GePN3 (Amm2)

This crystal was modelled from TiPN3 (Amm2) by replacing Ti by Mo, then replacing Mo by Ge.

How was it computed?
PBEsol: plane-wave DFT (VASP), gave the structure
MACE-MPA-0: machine-learned potential, relaxed for itself

Computing times, on virtual CPUs of a shared server
Method | k-points | One run
PBEsol (VASP) | 13×8×8 | 3 min on 1 CPU
MACE-MPA-0 | n/a | under 1 s on 1 CPU
One run is the wall time to compute the 5-atom cell from scratch, at fixed geometry with those k-points, plus any analysis of its bands, orbitals and charges, which differs between methods.

The formation energy's elemental references include orthorhombic P.

What does the calculation predict?
Property | PBEsol | MACE-MPA-0
Band gap (eV) | 0.68 | n/a
Formation energy (eV/atom) | −0.284 | −0.210
Volume per atom (Å³) | 11.82 | 12.23
Bulk modulus (GPa) | n/a | 173
Harmonic-mean electron mass (m_e) | 0.440 | n/a
Harmonic-mean hole mass (m_e) | 0.84 | n/a

In PBEsol the gap is indirect; the valence edge is mainly N p; the conduction edge is mainly Ge s and N p.

What is known of its stability?
At 0 K, MACE-MPA-0 finds no imaginary vibration in a supercell of 80 atoms.

Where are the atoms?
The crystal is orthorhombic, Amm2 (No. 38), with a = 2.828 Å, b = 5.229 Å, c = 7.996 Å. Its sites are N 4e (1/2, 0.237, 0.468), 2a (0, 0, 0.188); P 2b (1/2, 0, 0.073); Ge 2a (0, 0, 0.430). Ge has 5 N at 1.90 to 1.93 Å; P has 4 N at 1.61 to 1.69 Å.